Relaxed structures: CSe2

The crystal structure of CSe2 was changed from R-3c to trigonal prismatic (2H), octahedral (1T) or pyrite. The composition was held, and the atoms and the lattice relaxed within each structure's symmetry.

CSe2 (R-3c), relaxed in r2SCAN+rVV10 (VASP):
{"group": "R-3c", "cell": {"a": 12.356, "c": 15.755}, "sites": [["C", "6b", 0, 0, 0], ["C", "18e", 0, 0.2514, 0.25], ["Se", "12c", 0, 0, 0.1074], ["Se", "36f", 0.0099, 0.4879, 0.8727]]}

CSe2 (R-3c), relaxed in vdW-DF2 (VASP):
{"group": "R-3c", "cell": {"a": 12.836, "c": 16.543}, "sites": [["C", "6b", 0, 0, 0], ["C", "18e", 0, 0.2499, 0.25], ["Se", "12c", 0, 0, 0.1041], ["Se", "36f", 0.0134, 0.4876, 0.8728]]}

CSe2 (P63/mmc), unstable to distortion according to a learned potential, relaxed in vdW-DF2 (VASP):
{"group": "P6_3/mmc", "cell": {"a": 3.216, "c": 13.105}, "sites": [["C", "2c", "1/3", "2/3", 0.25], ["Se", "4f", "1/3", "2/3", 0.6286]]}

CSe2 (P-3m1), unstable to distortion according to a learned potential, relaxed in vdW-DF2 (VASP):
{"group": "P-3m1", "cell": {"a": 3.255, "c": 6.459}, "sites": [["C", "1a", 0, 0, 0], ["Se", "2d", "1/3", "2/3", 0.2243]]}

CSe2 (Pa-3), unstable to distortion according to a learned potential, relaxed in r2SCAN+rVV10 (VASP):
{"group": "Pa-3", "cell": {"a": 5.911}, "sites": [["C", "4a", 0, 0, 0], ["Se", "8c", 0.116, 0.616, 0.884]]}

CSe2 (Pa-3), unstable to distortion according to a learned potential, relaxed in rev-vdW-DF2 (VASP):
{"group": "Pa-3", "cell": {"a": 5.888}, "sites": [["C", "4a", 0, 0, 0], ["Se", "8c", 0.1204, 0.6204, 0.8796]]}

CSe2 (Pa-3), unstable to distortion according to a learned potential, relaxed in vdW-DF2 (VASP):
{"group": "Pa-3", "cell": {"a": 6.251}, "sites": [["C", "4a", 0, 0, 0], ["Se", "8c", 0.1124, 0.6124, 0.8876]]}
